Relaxed structures: Ta3VO10

The amount of Cl in Ta3VO10 was varied, by putting it in place of one O atom (site 3 of 10) in cells of 28 and 14 atoms. In each cell the atoms and the lattice relaxed.

Cl substituting for O (site 3 of 10) in Ta3VO10 (Pm), 5% Cl, spin-polarized, relaxed in PBE (VASP):
28
Lattice="-3.9592 -3.8472 0.1423 -3.9941 3.8822 0.1451 -3.5131 -0.0513 -12.7341" pbc="T T T"
O -7.48 -3.866 -12.554
V -3.992 -0.596 -11.088
O -8.202 1.606 -11.106
O -8.191 -1.39 -10.968
V -7.319 -0.048 -10.892
O -5.507 -0.129 -10.213
O -6.701 3.568 -9.87
O -7.734 0.217 -8.751
O -6.027 -2.032 -8.283
O -5.37 1.81 -8.218
Ta -9.547 0.037 -8.027
Ta -5.922 0.031 -8.009
Cl -3.724 -0.758 -7.219
O -9.145 0.106 -6.158
O -6.266 0.063 -6.187
Ta -1.662 0.076 -4.565
O -5.761 -1.85 -4.404
O -5.791 2.019 -4.41
Ta -5.694 0.095 -4.267
O -3.731 0.085 -4.048
O -7.711 0.091 -3.721
O -1.676 0.062 -2.398
O -5.659 0.083 -2.165
O -3.677 -1.868 -1.783
O -3.694 2.013 -1.801
Ta -3.546 0.069 -1.749
Ta -7.642 0.085 -1.603
O -3.214 0.091 0.062

Cl substituting for O (site 3 of 10) in Ta3VO10 (Pm), 10% Cl, relaxed in PBE (VASP):
14
Lattice="3.9164 0 0 0 -3.9025 -0.112 0 -0.4301 -12.9241" pbc="T T T"
O 0 -4.304 -13.031
V 0 -0.744 -11.225
O 0 -2.367 -11.063
O 1.958 -0.482 -10.644
O 1.958 -2.457 -8.917
Ta 1.958 -0.379 -8.592
Cl 0 -1.181 -7.535
O 1.958 -3.687 -6.645
Ta 1.958 -3.675 -4.795
O 1.958 -1.771 -4.618
O 0 -3.755 -4.219
O 1.958 -3.825 -2.495
Ta 0 -3.918 -2.1
O 0 -1.9 -1.947
